Relaxed structures: CuZnAsBr

Sheets with different numbers of (0001) layers were taken from layered CuZnAsBr, stacked as in the bulk. Indices refer to the conventional cell of the ordered crystal (R3m). Each sheet stands free in vacuum, and its atoms and in-plane lattice relaxed.

A sheet of CuZnAsBr (R3m), 1 layer, relaxed in PBE+D3(BJ):
4
Lattice="3.8636 0 0 -1.9318 3.3459 0 0 0 16.7801" pbc="T T F"
Br 1.932 1.115 6.471
Zn 0 0 7.871
Cu 0 2.231 9.689
As 0 0 10.299

A sheet of CuZnAsBr (R3m), 2 layers, relaxed in PBE+D3(BJ):
8
Lattice="3.8593 0 0 -1.9296 3.3422 0 0 0 24.0186" pbc="T T F"
Br 1.93 1.114 6.586
Zn 0 0 7.987
Cu 0 2.228 9.802
As 0 0 10.414
Br 0 2.228 13.606
Zn 1.93 1.114 14.994
Cu 0 0 16.803
As 1.93 1.114 17.425

A sheet of CuZnAsBr (R3m), 4 layers, relaxed in PBE+D3(BJ):
16
Lattice="3.857 0 0 -1.9285 3.3403 0 0 0 38.4955" pbc="T T F"
Br 1.929 1.113 6.827
Zn 0 0 8.23
Cu 0 2.227 10.041
As 0 0 10.657
Br 0 2.227 13.843
Zn 1.929 1.113 15.231
Cu 0 0 17.038
As 1.929 1.113 17.659
Br 0 0 20.84
Zn 0 2.227 22.227
Cu 1.929 1.113 24.034
As 0 2.227 24.655
Br 1.929 1.113 27.841
Zn 0 0 29.229
Cu 0 2.227 31.036
As 0 0 31.66
